Orthorhombic Pb2ZrHfO6 from first principles

This crystal was modelled from Pb2ZrTiO6 (Amm2; itself made from PbTiO3 by substitution) by replacing Ti by Hf.

Method
The geometry is from PBEsol (VASP, 520 eV cutoff) under symmetry constraints. Single-point runs followed with the hybrid PBE0 (VASP). Values from the machine-learned potential MACE-MPA-0 follow a separate relaxation.

Computing times, on virtual CPUs of a shared server
Method | k-points | One run
PBEsol (VASP) | 7×5×5 | 4.2 min on 1 CPU
r2SCAN (VASP) | 7×5×5 | 7.1 min on 1 CPU
PBE0 (VASP) | 4×3×3 | 12 min on 6 CPUs
MACE-MPA-0 | n/a | under 1 s on 1 CPU
One run is the wall time to compute the 10-atom cell from scratch, at fixed geometry with those k-points, plus any analysis of its bands, orbitals and charges, which differs between methods.

A machine-learned potential finds that this structure, once disturbed, distorts and gains at least 11 meV per atom. The PBE0 k-mesh misses a band edge, which was reached by a step of 0.81 eV along the PBEsol bands. Spin-orbit coupling is left out of the properties listed below, though the crystal holds Pb.

Structure
The crystal is orthorhombic (Amm2). Its primitive cell in fractional coordinates:
a, b, c = 4.107, 5.883, 5.883 Å; α, β, γ = 88.58°, 90°, 90°
O 0 0.0037 0.0037
O 0.5 0.2544 0.7564
O 0.5 0.7375 0.7375
O 0 0.5073 0.5073
O 0.5 0.7564 0.2544
O 0.5 0.2343 0.2343
Hf 0.5 0.9724 0.9724
Zr 0.5 0.4698 0.4698
Pb 0 0.4392 0.9349
Pb 0 0.9349 0.4392

Stability
At 0 K, MACE-MPA-0 finds it unstable, with imaginary vibration at the zone centre (down to 60i cm⁻¹).

Properties
Property | PBEsol | PBE0 | MACE-MPA-0
Band gap (eV) | 2.15 | 3.94 | n/a
Formation energy (eV/atom) | −2.607 | n/a | −2.653
Volume per atom (Å³) | 14.21 | n/a | 14.87
Harmonic-mean electron mass (m_e) | 0.319 | n/a | n/a

In PBEsol the gap is direct; the valence edge is mainly O p and Pb s; the conduction edge is mainly Pb p.